Relaxed structures: SnWO5

Hydrostatic pressure was applied to SnWO5. The atoms and the lattice relaxed at each pressure.

SnWO5 (Pmm2), unstable to distortion according to a learned potential, relaxed in r2SCAN (VASP):
{"group": "Pmm2", "cell": {"a": 3.814, "b": 13.44, "c": 3.831}, "sites": [["O", "1a", 0, 0, 0.014], ["O", "1d", 0.5, 0.5, 0.0042], ["O", "2g", 0, 0.1732, 0.5151], ["O", "2g", 0, 0.3527, 0.0002], ["O", "2h", 0.5, 0.2161, 0.0084], ["O", "2h", 0.5, 0.3633, 0.4942], ["Sn", "2g", 0, 0.1433, 0.016], ["W", "2h", 0.5, 0.3588, 0.9569]]}

SnWO5 (Pmm2), unstable to distortion according to a learned potential, relaxed in PBEsol (VASP):
{"group": "Pmm2", "cell": {"a": 3.815, "b": 13.474, "c": 3.819}, "sites": [["O", "1a", 0, 0, 0.0102], ["O", "1d", 0.5, 0.5, 0.0032], ["O", "2g", 0, 0.1754, 0.5131], ["O", "2g", 0, 0.3531, 0.0006], ["O", "2h", 0.5, 0.2163, 0.0075], ["O", "2h", 0.5, 0.3634, 0.4947], ["Sn", "2g", 0, 0.1431, 0.014], ["W", "2h", 0.5, 0.3591, 0.9634]]}

SnWO5 (Pmm2), at 4 GPa, relaxed in r2SCAN (VASP):
{"group": "Pmm2", "cell": {"a": 3.794, "b": 13.313, "c": 3.803}, "sites": [["O", "1a", 0, 0, 0.0133], ["O", "1d", 0.5, 0.5, 0.004], ["O", "2g", 0, 0.1752, 0.5155], ["O", "2g", 0, 0.3518, 0.0009], ["O", "2h", 0.5, 0.2146, 0.0086], ["O", "2h", 0.5, 0.3631, 0.4919], ["Sn", "2g", 0, 0.1437, 0.0165], ["W", "2h", 0.5, 0.3582, 0.9579]]}

SnWO5 (Pmm2), at 4 GPa, relaxed in PBEsol (VASP):
{"group": "Pmm2", "cell": {"a": 3.796, "b": 13.336, "c": 3.79}, "sites": [["O", "1a", 0, 0, 0.0054], ["O", "1d", 0.5, 0.5, 0.0031], ["O", "2g", 0, 0.1777, 0.5137], ["O", "2g", 0, 0.3519, 0.0011], ["O", "2h", 0.5, 0.2145, 0.0079], ["O", "2h", 0.5, 0.3632, 0.493], ["Sn", "2g", 0, 0.1435, 0.0147], ["W", "2h", 0.5, 0.3583, 0.9654]]}

SnWO5 (Pmm2), at 8 GPa, relaxed in r2SCAN (VASP):
{"group": "Pmm2", "cell": {"a": 3.776, "b": 13.197, "c": 3.778}, "sites": [["O", "1a", 0, 0, 0.0128], ["O", "1d", 0.5, 0.5, 0.0035], ["O", "2g", 0, 0.1771, 0.5161], ["O", "2g", 0, 0.3509, 0.0014], ["O", "2h", 0.5, 0.2133, 0.0089], ["O", "2h", 0.5, 0.363, 0.4898], ["Sn", "2g", 0, 0.144, 0.0173], ["W", "2h", 0.5, 0.3576, 0.9583]]}

SnWO5 (Pmm2), at 8 GPa, relaxed in PBEsol (VASP):
{"group": "Pmm2", "cell": {"a": 3.779, "b": 13.2, "c": 3.764}, "sites": [["O", "1a", 0, 0, 0.9699], ["O", "1d", 0.5, 0.5, 0.005], ["O", "2g", 0, 0.1799, 0.5168], ["O", "2g", 0, 0.3506, 0.003], ["O", "2h", 0.5, 0.2126, 0.0106], ["O", "2h", 0.5, 0.363, 0.4936], ["Sn", "2g", 0, 0.1436, 0.019], ["W", "2h", 0.5, 0.3576, 0.9695]]}

SnWO5 (Pmm2), at 12 GPa, relaxed in r2SCAN (VASP):
{"group": "Pmm2", "cell": {"a": 3.76, "b": 13.089, "c": 3.757}, "sites": [["O", "1a", 0, 0, 0.0061], ["O", "1d", 0.5, 0.5, 0.0033], ["O", "2g", 0, 0.1789, 0.5174], ["O", "2g", 0, 0.3502, 0.0023], ["O", "2h", 0.5, 0.212, 0.0098], ["O", "2h", 0.5, 0.363, 0.4882], ["Sn", "2g", 0, 0.1444, 0.0189], ["W", "2h", 0.5, 0.3571, 0.9587]]}

SnWO5 (Pmm2), at 12 GPa, relaxed in PBEsol (VASP):
{"group": "Pmm2", "cell": {"a": 3.768, "b": 13.057, "c": 3.733}, "sites": [["O", "1a", 0, 0, 0.9265], ["O", "1d", 0.5, 0.5, 0.0072], ["O", "2g", 0, 0.1825, 0.5181], ["O", "2g", 0, 0.349, 0.0034], ["O", "2h", 0.5, 0.21, 0.0128], ["O", "2h", 0.5, 0.3626, 0.497], ["Sn", "2g", 0, 0.1432, 0.0217], ["W", "2h", 0.5, 0.3566, 0.9802]]}
